Relaxed structures: ScTiCu4Ga2

In ScTiCu4Ga2, every Ti atom was replaced by V, Nb or Hf. Each began in the structure of ScTiCu4Ga2, and the atoms and the lattice relaxed within its symmetry.

ScTiCu4Ga2 (P4/mmm), spin-polarized, relaxed in LDA (VASP):
{"group": "P4/mmm", "cell": {"a": 4.377, "c": 5.739}, "sites": [["Cu", "4i", 0, 0.5, 0.2592], ["Ga", "1b", 0, 0, 0.5], ["Ga", "1d", 0.5, 0.5, 0.5], ["Sc", "1a", 0, 0, 0], ["Ti", "1c", 0.5, 0.5, 0]]}

ScHfCu4Ga2 (P4/mmm), relaxed in LDA (VASP) (doubtful: it relaxed to a cell whose proportions differ from the given one's by over 8%):
{"group": "P4/mmm", "cell": {"a": 4.25, "c": 6.271}, "sites": [["Cu", "4i", 0, 0.5, 0.2774], ["Ga", "1b", 0, 0, 0.5], ["Ga", "1d", 0.5, 0.5, 0.5], ["Hf", "1c", 0.5, 0.5, 0], ["Sc", "1a", 0, 0, 0]]}
